Relaxed structures: Nb2Mo2CN3

In Nb2Mo2CN3, one N atom in 12 (site 2 of 3) was replaced by O or P. All runs used one cell of 32 atoms, in which the atoms and the lattice relaxed.

Nb2Mo2CN3 (P2/m), relaxed in HSE06:
{"group": "P2/m", "cell": {"a": 5.064, "b": 2.926, "c": 5.48, "beta": 90.36}, "sites": [["C", "1a", 0, 0, 0], ["Mo", "2n", 0.1636, 0.5, 0.2465], ["N", "1c", 0, 0, 0.5], ["N", "1e", 0.5, 0.5, 0], ["N", "1h", 0.5, 0.5, 0.5], ["Nb", "2m", 0.3328, 0, 0.7502]]}

O substituting for N (site 2 of 3) in Nb2Mo2CN3 (P2/m), 1 in 12, relaxed in r2SCAN:
{"group": "C2/m", "cell": {"a": 10.215, "b": 11.788, "c": 7.499, "beta": 132.49}, "sites": [["C", "4g", 0, 0.1259, 0], ["C", "4g", 0, 0.3743, 0], ["Mo", "4i", 0.0409, 0, 0.24], ["Mo", "4i", 0.042, 0.5, 0.2466], ["Mo", "8j", 0.0418, 0.2495, 0.2477], ["N", "2d", 0, 0.5, 0.5], ["N", "4e", 0.25, 0.25, 0], ["N", "4h", 0, 0.2489, 0.5], ["N", "4i", 0.2498, 0.5, 0.0002], ["N", "8j", 0.2488, 0.1241, 0.5001], ["Nb", "8j", 0.2078, 0.3749, 0.7491], ["Nb", "8j", 0.2124, 0.1264, 0.755], ["O", "2c", 0, 0, 0.5]]}

O substituting for N (site 2 of 3) in Nb2Mo2CN3 (P2/m), 1 in 12, relaxed in PBEsol:
{"group": "C2/m", "cell": {"a": 10.182, "b": 11.745, "c": 7.436, "beta": 132.77}, "sites": [["C", "4g", 0, 0.1264, 0], ["C", "4g", 0, 0.3744, 0], ["Mo", "4i", 0.0403, 0, 0.2391], ["Mo", "4i", 0.0417, 0.5, 0.2466], ["Mo", "8j", 0.0417, 0.2496, 0.248], ["N", "2d", 0, 0.5, 0.5], ["N", "4e", 0.25, 0.25, 0], ["N", "4h", 0, 0.2491, 0.5], ["N", "4i", 0.2498, 0, 0.9992], ["N", "8j", 0.2489, 0.124, 0.5001], ["Nb", "8j", 0.2074, 0.375, 0.7491], ["Nb", "8j", 0.2118, 0.1263, 0.7546], ["O", "2c", 0, 0, 0.5]]}

O substituting for N (site 2 of 3) in Nb2Mo2CN3 (P2/m), 1 in 12, relaxed in HSE06:
{"group": "C2/m", "cell": {"a": 10.141, "b": 11.715, "c": 7.447, "beta": 132.52}, "sites": [["C", "4g", 0, 0.1259, 0], ["C", "4g", 0, 0.3744, 0], ["Mo", "4i", 0.0413, 0, 0.241], ["Mo", "4i", 0.0423, 0.5, 0.2471], ["Mo", "8j", 0.042, 0.2496, 0.248], ["N", "2d", 0, 0.5, 0.5], ["N", "4e", 0.25, 0.25, 0], ["N", "4h", 0, 0.249, 0.5], ["N", "4i", 0.2498, 0.5, 0], ["N", "8j", 0.2489, 0.1242, 0.5004], ["Nb", "8j", 0.2078, 0.3749, 0.7491], ["Nb", "8j", 0.2123, 0.1265, 0.7551], ["O", "2c", 0, 0, 0.5]]}

P substituting for N (site 2 of 3) in Nb2Mo2CN3 (P2/m), 1 in 12, relaxed in r2SCAN:
{"group": "C2/m", "cell": {"a": 10.33, "b": 11.906, "c": 7.543, "beta": 132.35}, "sites": [["C", "4g", 0, 0.1279, 0], ["C", "4g", 0, 0.3746, 0], ["Mo", "4i", 0.0417, 0.5, 0.2476], ["Mo", "4i", 0.0451, 0, 0.2359], ["Mo", "8j", 0.0408, 0.2494, 0.2468], ["N", "2d", 0, 0.5, 0.5], ["N", "4e", 0.25, 0.25, 0], ["N", "4h", 0, 0.2521, 0.5], ["N", "4i", 0.2426, 0.5, 0.9901], ["N", "8j", 0.2459, 0.3732, 0.4981], ["Nb", "8j", 0.2067, 0.3759, 0.7485], ["Nb", "8j", 0.2199, 0.1315, 0.7622], ["P", "2c", 0, 0, 0.5]]}

P substituting for N (site 2 of 3) in Nb2Mo2CN3 (P2/m), 1 in 12, relaxed in PBEsol:
{"group": "C2/m", "cell": {"a": 10.291, "b": 11.859, "c": 7.477, "beta": 132.56}, "sites": [["C", "4g", 0, 0.1285, 0], ["C", "4g", 0, 0.3746, 0], ["Mo", "4i", 0.0417, 0.5, 0.2478], ["Mo", "4i", 0.0447, 0, 0.2352], ["Mo", "8j", 0.0407, 0.2495, 0.2472], ["N", "2d", 0, 0.5, 0.5], ["N", "4e", 0.25, 0.25, 0], ["N", "4h", 0, 0.2519, 0.5], ["N", "4i", 0.2429, 0.5, 0.9913], ["N", "8j", 0.2463, 0.3734, 0.4982], ["Nb", "8j", 0.2066, 0.3758, 0.7488], ["Nb", "8j", 0.2197, 0.1316, 0.7622], ["P", "2c", 0, 0, 0.5]]}

P substituting for N (site 2 of 3) in Nb2Mo2CN3 (P2/m), 1 in 12, relaxed in HSE06:
{"group": "C2/m", "cell": {"a": 10.254, "b": 11.819, "c": 7.501, "beta": 132.41}, "sites": [["C", "4g", 0, 0.128, 0], ["C", "4g", 0, 0.3744, 0], ["Mo", "4i", 0.0419, 0.5, 0.2479], ["Mo", "4i", 0.0452, 0, 0.2365], ["Mo", "8j", 0.0411, 0.2494, 0.2476], ["N", "2d", 0, 0.5, 0.5], ["N", "4e", 0.25, 0.25, 0], ["N", "4h", 0, 0.2519, 0.5], ["N", "4i", 0.2435, 0.5, 0.9907], ["N", "8j", 0.2466, 0.3736, 0.4985], ["Nb", "8j", 0.2069, 0.3758, 0.7486], ["Nb", "8j", 0.2201, 0.1315, 0.7627], ["P", "2c", 0, 0, 0.5]]}
